Relaxed structures: Hf3Ge3N8

In Hf3Ge3N8, every Hf atom was replaced by Zr or Sn. Each began in the structure of Hf3Ge3N8, and the atoms and the lattice relaxed within its symmetry.

Hf3Ge3N8 (Imm2), relaxed in PBEsol (our DFT code):
{"group": "Imm2", "cell": {"a": 5.956, "b": 6.221, "c": 9.0}, "sites": [["Ge", "2a", 0, 0, 0.5079], ["Ge", "4c", 0.249, 0, 0.0997], ["Hf", "2b", 0, 0.5, 0.2353], ["Hf", "4d", 0, 0.2585, 0.8723], ["N", "4c", 0.2406, 0.5, 0.9024], ["N", "4c", 0.245, 0, 0.882], ["N", "4d", 0, 0.2079, 0.1178], ["N", "4d", 0, 0.2775, 0.6292]]}

Hf3Ge3N8 (Imm2), relaxed in r2SCAN+D3(BJ)-ATM (our DFT code):
{"group": "Imm2", "cell": {"a": 5.945, "b": 6.226, "c": 9.004}, "sites": [["Ge", "2a", 0, 0, 0.5078], ["Ge", "4c", 0.2491, 0, 0.0986], ["Hf", "2b", 0, 0.5, 0.235], ["Hf", "4d", 0, 0.2588, 0.8726], ["N", "4c", 0.2414, 0.5, 0.9034], ["N", "4c", 0.245, 0, 0.8822], ["N", "4d", 0, 0.207, 0.1178], ["N", "4d", 0, 0.279, 0.629]]}

Zr3Ge3N8 (Imm2), relaxed in r2SCAN+D3(BJ)-ATM (our DFT code):
{"group": "Imm2", "cell": {"a": 5.95, "b": 6.277, "c": 9.115}, "sites": [["Ge", "2a", 0, 0, 0.5114], ["Ge", "4c", 0.2491, 0, 0.0947], ["N", "4c", 0.2409, 0.5, 0.9101], ["N", "4c", 0.2464, 0, 0.8818], ["N", "4d", 0, 0.2039, 0.1171], ["N", "4d", 0, 0.2815, 0.6283], ["Zr", "2b", 0, 0.5, 0.2313], ["Zr", "4d", 0, 0.26, 0.8716]]}

Sn3Ge3N8 (Imm2), relaxed in PBEsol (our DFT code):
{"group": "Imm2", "cell": {"a": 6.102, "b": 6.161, "c": 8.648}, "sites": [["Ge", "2b", 0, 0.5, 0.5058], ["Ge", "4c", 0.2467, 0.5, 0.8763], ["N", "4c", 0.2353, 0.5, 0.1045], ["N", "4c", 0.2472, 0, 0.1375], ["N", "4d", 0, 0.2317, 0.3759], ["N", "4d", 0, 0.2815, 0.8789], ["Sn", "2a", 0, 0, 0.7466], ["Sn", "4d", 0, 0.2496, 0.1257]]}

Sn3Ge3N8 (Imm2), relaxed in r2SCAN+D3(BJ)-ATM (our DFT code):
{"group": "Imm2", "cell": {"a": 6.082, "b": 6.143, "c": 8.618}, "sites": [["Ge", "2a", 0, 0, 0.5059], ["Ge", "4c", 0.2463, 0, 0.8765], ["N", "4c", 0.2353, 0, 0.1045], ["N", "4c", 0.2472, 0.5, 0.1372], ["N", "4d", 0, 0.2188, 0.8788], ["N", "4d", 0, 0.2678, 0.3759], ["Sn", "2b", 0, 0.5, 0.7465], ["Sn", "4d", 0, 0.2504, 0.1258]]}

Sn3Ge3N8 (Imm2), relaxed in PBE (CP2K):
{"group": "Imm2", "cell": {"a": 6.211, "b": 6.283, "c": 8.803}, "sites": [["Ge", "2a", 0, 0, 0.5064], ["Ge", "4c", 0.2464, 0, 0.8766], ["N", "4c", 0.2342, 0, 0.1046], ["N", "4c", 0.2461, 0.5, 0.1379], ["N", "4d", 0, 0.2183, 0.8792], ["N", "4d", 0, 0.2701, 0.3754], ["Sn", "2b", 0, 0.5, 0.7455], ["Sn", "4d", 0, 0.25, 0.1255]]}
